Trigonal ZnAl2TiO6 from first principles

ZnAl2TiO6 was modelled from ZnIn2TiO6 (R3) by replacing In by Al.

Method
Our DFT code relaxed the cell in r2SCAN, with our DFT code's soft PAW datasets, plane waves to 500 eV, Gaussian smearing of 0.02 eV. That geometry also served for G0W0@PBE (ABINIT). A copy was also relaxed with PBEsol (VASP).

Computing times, on virtual CPUs of a shared AMD EPYC server
Method | k-points | One run
r2SCAN (our DFT code) | 5×5×5 | 25 s on 1 CPU
PBEsol (VASP) | 5×5×5 | not given
r2SCAN+D3(BJ) (our DFT code) | 5×5×5 | 12 s on 1 CPU
HSE06 (our DFT code) | 3×3×3 | 23 s on 1 CPU
DSH (VASP) | 3×3×3 | not given
G0W0@PBE (ABINIT) | 3×3×3 | not given
evGW@r2SCAN (VASP) | 3×3×3 | not given
G0W0+BSE (VASP) | 7×7×7 | not given
One run is the wall time to compute the 10-atom cell from scratch, at fixed geometry with those k-points, plus any analysis of its bands, orbitals and charges, which differs between methods. One run of DSH (VASP) leaves out the run for its permittivity. The time of a method with +BSE in its name includes its semilocal bands and screening, but not the run whose gap it borrows.

The G0W0@PBE k-mesh misses a band edge, which was reached by a step of 0.15 eV along the r2SCAN bands.

Structure
{"space_group": "R3 (No. 146, hexagonal axes)", "abc_angstrom": [4.929, 4.929, 13.257], "angles": [90, 90, 120], "sites": [["O", "9b", 0.3437, 0.0284, 0.1796], ["O", "9b", 0.0205, 0.6285, 0.0175], ["Ti", "3a", 0, 0, 0.461], ["Zn", "3a", 0, 0, 0.9757], ["Al", "3a", 0, 0, 0.2537], ["Al", "3a", 0, 0, 0.7531]]}

Properties
Property | r2SCAN | G0W0@PBE | PBEsol
Band gap (eV) | 3.52 | 5.46 | 3.07
Formation energy (eV/atom) | −2.948 | n/a | −2.788
Volume per atom (Å³) | 9.30 | n/a | 9.32
Mean static permittivity | 16.4 | n/a | 17.0
Bulk modulus (GPa) | n/a | n/a | 214
Harmonic-mean hole mass (m_e) | 1.57 | n/a | 1.55

In r2SCAN the gap is indirect; the valence edge is mainly O p; the conduction edge is mainly Ti d. evGW@r2SCAN tends to overestimate gaps. The self-consistent evGW@r2SCAN in the program VASP gives a band gap of 6.76 eV. Excitons were added by the Bethe-Salpeter equation (G0W0+BSE, in VASP), on r2SCAN bands moved rigidly to the gap of G0W0@PBE. In tests, such excitons' binding energies lay 10 to 90% above those of published calculations. The ions are held still. In a polar crystal their screening weakens the real binding, at times severalfold if it is well under 1 eV. The equation's k-mesh and limited bands can put its refractive index 5% off, or 10% near the absorption edge. Too narrow a borrowed gap puts the excitons too low by as much, and an index too high. In G0W0+BSE, the lowest direct exciton's binding energy is 0.90 eV, the lowest bright exciton's energy is 4.70 eV and the mean refractive index at 589 nm is 2.01. The binding energy counts from the smallest direct gap, and that exciton is dark or weak.

Stability
At 0 K, r2SCAN finds no imaginary vibration at the zone centre.